CdPb3TeS2Se (Pmm2)

This crystal was built from MgPb3S3Se (Pmmm; itself made from PbS by substitution) by replacing Mg by Cd, then replacing 33.3% of the S by Te in an ordered pattern.

How was it computed?
We optimised the atoms and lattice with plane-wave r2SCAN in VASP, keeping the symmetry. For comparison we relaxed it with the hybrid HSE06 (VASP) and PBEsol (VASP).

Computing times, on virtual CPUs of a shared Intel Xeon server
Method | k-points | One run
r2SCAN (VASP) | 6×4×3 | not given
r2SCAN (GPAW) | 6×4×3 | 3.2 min on 4 CPUs
PBEsol (VASP) | 6×4×3 | not given
TPSS (VASP) | 6×4×3 | not given
HSE06 (VASP) | 4×3×2 | not given
One run is the wall time to compute the 8-atom cell from scratch, at fixed geometry with those k-points, plus any analysis of its bands, orbitals and charges, which differs between methods. Semilocal runs correct the energies, forces and stresses of HSE06 (VASP) for a coarse k-mesh, and a single run's time leaves them out.

A machine-learned potential finds that this structure, once disturbed, distorts and gains at least 16 meV per atom. Spin-orbit coupling is left out of the properties listed below, though the crystal holds Pb and Te. The formation energy's elemental references include the S8 molecule. The HSE06 k-mesh is coarse, which can put its gap about 0.1 eV off.

Where are the atoms?
{"space_group": "Pmm2 (No. 25)", "abc_angstrom": [4.216, 6.203, 8.536], "angles": [90, 90, 90], "sites": [["Cd", "1d", 0.5, 0.5, 0.524], ["Te", "1b", 0, 0.5, 0.2718], ["S", "1c", 0.5, 0, 0.5043], ["S", "1b", 0, 0.5, 0.7254], ["Se", "1c", 0.5, 0, 0.9998], ["Pb", "1a", 0, 0, 0.7322], ["Pb", "1d", 0.5, 0.5, 0.9843], ["Pb", "1a", 0, 0, 0.2582]]}

What does the calculation predict?
Property | r2SCAN | HSE06 | PBEsol
Band gap (eV) | 0.02 | 0.22 | 0.00
Formation energy (eV/atom) | −0.580 | −0.500 | −0.441
Volume per atom (Å³) | 27.91 | 27.73 | 26.84

GAM in the program VASP disagrees on the volume per atom, giving 30.70 Å³. Hartree-Fock in the program VASP has no result, as it failed a test of convergence.

What is known of its stability?
At 0 K, r2SCAN finds a vibration that is very soft or unstable.